Relaxed structures: InGaPAs

In InGaPAs, every P atom was replaced by N or Sb. Each began in the structure of InGaPAs, and the atoms and the lattice relaxed within its symmetry.

InGaPAs (I212121), relaxed in PBE+D3(BJ) (SIESTA):
{"group": "I2_12_12_1", "cell": {"a": 5.818, "b": 5.823, "c": 11.552}, "sites": [["As", "4a", 0.2239, 0.5, 0.25], ["Ga", "4c", 0, 0.25, 0.3803], ["In", "4c", 0, 0.25, 0.8785], ["P", "4b", 0.25, 0.0249, 0.5]]}

InGaNAs (I212121), relaxed in PBE (our DFT code):
{"group": "I2_12_12_1", "cell": {"a": 5.374, "b": 5.423, "c": 10.658}, "sites": [["As", "4a", 0.2112, 0.5, 0.75], ["Ga", "4c", 0, 0.25, 0.907], ["In", "4c", 0, 0.25, 0.3945], ["N", "4b", 0.25, 0.0357, 0]]}

InGaNAs (I212121), relaxed in PBE+D3(BJ) (SIESTA):
{"group": "I2_12_12_1", "cell": {"a": 5.366, "b": 5.413, "c": 10.614}, "sites": [["As", "4a", 0.212, 0.5, 0.75], ["Ga", "4c", 0, 0.25, 0.9067], ["In", "4c", 0, 0.25, 0.3947], ["N", "4b", 0.25, 0.0346, 0]]}

InGaSbAs (I212121), relaxed in PBE (our DFT code):
{"group": "I2_12_12_1", "cell": {"a": 6.204, "b": 6.205, "c": 12.354}, "sites": [["As", "4b", 0.25, 0.4769, 0], ["Ga", "4c", 0, 0.25, 0.8846], ["In", "4c", 0, 0.25, 0.3822], ["Sb", "4a", 0.2253, 0, 0.75]]}
